Relaxed structures: BaZn2Ga6

One point defect at a time was put into BaZn2Ga6: Zn vacancy; Ga vacancy (10-fold site); H interstitial. The perfect cell has 36 atoms. Its lattice was held, and the atoms relaxed.

BaZn2Ga6 (P4/mmm), relaxed in PBEsol:
{"group": "P4/mmm", "cell": {"a": 4.758, "c": 7.808}, "sites": [["Ba", "1a", 0, 0, 0], ["Ga", "1b", 0, 0, 0.5], ["Ga", "1d", 0.5, 0.5, 0.5], ["Ga", "4i", 0, 0.5, 0.3174], ["Zn", "2h", 0.5, 0.5, 0.1578]]}

BaZn2Ga6 (P4/mmm), relaxed in r2SCAN:
{"group": "P4/mmm", "cell": {"a": 4.819, "c": 7.808}, "sites": [["Ba", "1a", 0, 0, 0], ["Ga", "1b", 0, 0, 0.5], ["Ga", "1d", 0.5, 0.5, 0.5], ["Ga", "4i", 0, 0.5, 0.3217], ["Zn", "2h", 0.5, 0.5, 0.1597]]}

A neutral Zn vacancy in BaZn2Ga6 (P4/mmm), 36-atom cell, relaxed in PBEsol:
{"group": "I4mm", "cell": {"a": 9.516, "c": 15.615}, "sites": [["Ba", "8c", 0.2479, 0.2479, 0.7501], ["Ga", "2a", 0, 0, 0.001], ["Ga", "2a", 0, 0, 0.4948], ["Ga", "4b", 0, 0.5, 0.4992], ["Ga", "8c", 0.2499, 0.2499, 0.0002], ["Ga", "8d", 0, 0.2408, 0.405], ["Ga", "8d", 0, 0.2466, 0.0936], ["Ga", "8d", 0, 0.251, 0.5908], ["Ga", "8d", 0, 0.2517, 0.9092], ["Zn", "2a", 0, 0, 0.183], ["Zn", "2a", 0, 0, 0.6698], ["Zn", "2a", 0, 0, 0.8297], ["Zn", "4b", 0, 0.5, 0.1705], ["Zn", "4b", 0, 0.5, 0.3287]]}

A neutral Zn vacancy in BaZn2Ga6 (P4/mmm), 36-atom cell, relaxed in r2SCAN:
{"group": "I4mm", "cell": {"a": 9.639, "c": 15.616}, "sites": [["Ba", "8c", 0.2497, 0.2497, 0.7511], ["Ga", "2a", 0, 0, 0.4906], ["Ga", "2a", 0, 0, 0.9967], ["Ga", "4b", 0, 0.5, 0.0009], ["Ga", "8c", 0.249, 0.249, 0.0009], ["Ga", "8d", 0, 0.2475, 0.4101], ["Ga", "8d", 0, 0.2481, 0.0912], ["Ga", "8d", 0, 0.2507, 0.5902], ["Ga", "8d", 0, 0.2522, 0.9107], ["Zn", "2a", 0, 0, 0.1675], ["Zn", "2a", 0, 0, 0.6678], ["Zn", "2a", 0, 0, 0.8289], ["Zn", "4b", 0, 0.5, 0.1705], ["Zn", "4b", 0, 0.5, 0.3298]]}

A neutral Ga vacancy (10-fold site) in BaZn2Ga6 (P4/mmm), 36-atom cell, relaxed in PBEsol:
{"group": "I4/mmm", "cell": {"a": 9.516, "c": 15.615}, "sites": [["Ba", "8f", 0.25, 0.25, 0.25], ["Ga", "2a", 0, 0, 0], ["Ga", "4c", 0, 0.5, 0], ["Ga", "8h", 0.2465, 0.2465, 0.5], ["Ga", "16n", 0, 0.2377, 0.411], ["Ga", "16n", 0, 0.2525, 0.0905], ["Zn", "4e", 0, 0, 0.1698], ["Zn", "4e", 0, 0, 0.3275], ["Zn", "8g", 0, 0.5, 0.1702]]}

A neutral Ga vacancy (10-fold site) in BaZn2Ga6 (P4/mmm), 36-atom cell, relaxed in r2SCAN:
{"group": "I4/mmm", "cell": {"a": 9.639, "c": 15.616}, "sites": [["Ba", "8f", 0.25, 0.25, 0.25], ["Ga", "2a", 0, 0, 0], ["Ga", "4c", 0, 0.5, 0], ["Ga", "8h", 0.2446, 0.2446, 0.5], ["Ga", "16n", 0, 0.2376, 0.4116], ["Ga", "16n", 0, 0.2533, 0.0884], ["Zn", "4e", 0, 0, 0.1682], ["Zn", "4e", 0, 0, 0.3275], ["Zn", "8g", 0, 0.5, 0.1694]]}

A neutral H interstitial in BaZn2Ga6 (P4/mmm), 36-atom cell, relaxed in PBEsol:
{"group": "Imm2", "cell": {"a": 9.516, "b": 15.615, "c": 9.516}, "sites": [["Ba", "4c", 0.2478, 0, 0.2474], ["Ba", "4c", 0.2492, 0.5, 0.25], ["Ga", "4d", 0, 0.1576, 0.7495], ["Ga", "4d", 0, 0.1626, 0.2427], ["Ga", "4d", 0, 0.2514, 0.995], ["Ga", "4d", 0, 0.2526, 0.494], ["Ga", "4d", 0, 0.3416, 0.7471], ["Ga", "4d", 0, 0.3424, 0.2458], ["Ga", "8e", 0.248, 0.2487, 0.7462], ["Ga", "8e", 0.2498, 0.3411, 0.9962], ["Ga", "8e", 0.2498, 0.1592, 0.9981], ["H", "2a", 0, 0, 0.384], ["Zn", "4d", 0, 0.0792, 0.9985], ["Zn", "4d", 0, 0.0849, 0.5021], ["Zn", "4d", 0, 0.4214, 0.9971], ["Zn", "4d", 0, 0.4216, 0.498]]}

A neutral H interstitial in BaZn2Ga6 (P4/mmm), 36-atom cell, relaxed in r2SCAN:
{"group": "Imm2", "cell": {"a": 9.639, "b": 15.616, "c": 9.639}, "sites": [["Ba", "4c", 0.2462, 0, 0.2493], ["Ba", "4c", 0.2491, 0.5, 0.2492], ["Ga", "4d", 0, 0.1601, 0.7489], ["Ga", "4d", 0, 0.1649, 0.2401], ["Ga", "4d", 0, 0.2509, 0.9933], ["Ga", "4d", 0, 0.2568, 0.4888], ["Ga", "4d", 0, 0.3393, 0.7458], ["Ga", "4d", 0, 0.3414, 0.241], ["Ga", "8e", 0.2485, 0.2487, 0.7471], ["Ga", "8e", 0.2486, 0.3382, 0.9972], ["Ga", "8e", 0.2487, 0.1604, 0.9991], ["H", "2a", 0, 0, 0.4147], ["Zn", "4d", 0, 0.0796, 0.9975], ["Zn", "4d", 0, 0.0941, 0.5003], ["Zn", "4d", 0, 0.4209, 0.9944], ["Zn", "4d", 0, 0.4217, 0.4975]]}
